Relaxed structures: Ta2VOs

In Ta2VOs, every V atom was replaced by Mo or W. Each began in the structure of Ta2VOs, and the atoms and the lattice relaxed within its symmetry.

Ta2MoOs (Fm-3m), relaxed in PBE (Quantum ESPRESSO):
{"group": "Fm-3m", "cell": {"a": 6.403}, "sites": [["Mo", "4a", 0, 0, 0], ["Os", "4b", 0, 0, 0.5], ["Ta", "8c", 0.25, 0.25, 0.25]]}

Ta2WOs (Fm-3m), relaxed in PBE (Quantum ESPRESSO):
{"group": "Fm-3m", "cell": {"a": 6.417}, "sites": [["Os", "4b", 0, 0, 0.5], ["Ta", "8c", 0.25, 0.25, 0.25], ["W", "4a", 0, 0, 0]]}
